MgZrTa2O8 (P2)

This crystal was modelled from MgTiTa2O8 (P2; itself made from ScTaO4 by substitution) by replacing Ti by Zr.

Method
Structure relaxed by PBEsol in a DFT program. Also run on that structure: the hybrid HSE06. Relaxed separately: the machine-learned potential MACE-MPA-0 and r2SCAN.

Computing times, on virtual CPUs of a shared Intel Xeon (Granite Rapids) server
Method | k-points | One run
PBEsol | 5×4×5 | 86 s on 1 CPU
r2SCAN | 5×4×5 | 2 min on 4 CPUs
HSE06 | 3×3×3 | 5.1 min on 1 CPU
MACE-MPA-0 | n/a | under 1 s on 1 CPU
One run is the wall time to compute the 12-atom cell from scratch, at fixed geometry with those k-points, plus any analysis of its bands, orbitals and charges, which differs between methods.

Structure
The crystal is monoclinic (P2). Its primitive cell in extended XYZ format, in Å:
12
Lattice="4.7981 0 -0.0106 0 5.689 0 -0.1367 0 5.0846" pbc="T T T"
O 1.039 5.059 0.923
O 1.261 2.189 0.789
O 3.623 5.059 4.151
O 3.492 3.513 1.732
O 3.4 2.189 4.285
O 0.935 0.591 3.492
O 1.169 3.513 3.342
O 3.726 0.591 1.582
Mg 2.331 1.829 2.537
Zr 2.399 3.828 -0.005
Ta 0 1.04 0
Ta -0.068 4.731 2.542

Mg has 6 O at 2.08 to 2.20 Å; Zr has 6 O at 2.06 to 2.15 Å; Ta has 6 O at 1.88 to 2.17 Å.

Properties
Property | Method and value
Band gap (eV) | PBEsol gives 3.87, HSE06 gives 5.50, r2SCAN gives 4.40
Formation energy (eV/atom) | PBEsol gives −3.065, MACE-MPA-0 gives −3.162
Volume per atom (Å³) | PBEsol gives 11.57, MACE-MPA-0 gives 12.05, r2SCAN gives 11.63
Bulk modulus (GPa) | PBEsol gives 166, MACE-MPA-0 gives 155
Harmonic-mean hole mass (m_e) | PBEsol gives 2.15
Shear modulus (GPa) | PBEsol gives 69, MACE-MPA-0 gives 65
Debye temperature from elasticity (K) | PBEsol gives 456, MACE-MPA-0 gives 445

In PBEsol the gap is direct; the valence edge is mainly O p; the conduction edge is mainly Ta d and Zr d.

Stability
At 0 K, PBEsol finds no imaginary vibration at the zone centre.